Relaxed structures: Si3GeSn2

In Si3GeSn2, every Si atom was replaced by Ti or Pb. Each began in the structure of Si3GeSn2, and the atoms and the lattice relaxed within its symmetry.

Pb3GeSn2 (Imm2), relaxed in r2SCAN (VASP):
{"group": "Imm2", "cell": {"a": 4.627, "b": 4.657, "c": 20.216}, "sites": [["Ge", "2b", 0, 0.5, 0.2546], ["Pb", "2a", 0, 0, 0.1786], ["Pb", "2a", 0, 0, 0.4954], ["Pb", "2b", 0, 0.5, 0.5862], ["Sn", "2a", 0, 0, 0.8268], ["Sn", "2b", 0, 0.5, 0.9085]]}

Pb3GeSn2 (Imm2), relaxed in PBEsol (GPAW):
{"group": "Imm2", "cell": {"a": 4.598, "b": 4.626, "c": 20.031}, "sites": [["Ge", "2a", 0, 0, 0.2544], ["Pb", "2a", 0, 0, 0.5863], ["Pb", "2b", 0, 0.5, 0.1784], ["Pb", "2b", 0, 0.5, 0.4956], ["Sn", "2a", 0, 0, 0.9087], ["Sn", "2b", 0, 0.5, 0.8267]]}

Pb3GeSn2 (Imm2), relaxed in SCAN (VASP):
{"group": "Imm2", "cell": {"a": 4.622, "b": 4.645, "c": 20.004}, "sites": [["Ge", "2a", 0, 0, 0.2541], ["Pb", "2a", 0, 0, 0.5864], ["Pb", "2b", 0, 0.5, 0.1777], ["Pb", "2b", 0, 0.5, 0.4959], ["Sn", "2a", 0, 0, 0.9092], ["Sn", "2b", 0, 0.5, 0.8267]]}
